Relaxed structures: Pb2SSe

Films of Pb2SSe with (100) faces were cut to different thicknesses. Each has the bulk's composition, and bare surfaces. Indices refer to the conventional cell of the ordered crystal (Pmn21). On the cubic axes of the simpler crystal in which S and Se aren't told apart, (100) is of the type {110}. The in-plane lattice was held at the bulk's, and all atoms relaxed.

The (100) surface of Pb2SSe (Pmn21), 6.4 Å film, relaxed in PBEsol (GPAW):
12
Lattice="12.0135 0 0 0 4.2418 0 0 0 17.29" pbc="T T F"
Pb 1.321 3.183 6.588
Se 10.702 3.183 6.559
S 4.752 3.18 6.706
Pb 7.265 3.18 6.693
Se 1.527 1.062 8.645
Pb 4.527 1.058 8.645
S 7.517 1.059 8.645
Pb 10.456 1.061 8.645
S 4.752 3.18 10.584
Pb 7.265 3.18 10.597
Pb 1.321 3.183 10.702
Se 10.702 3.183 10.73
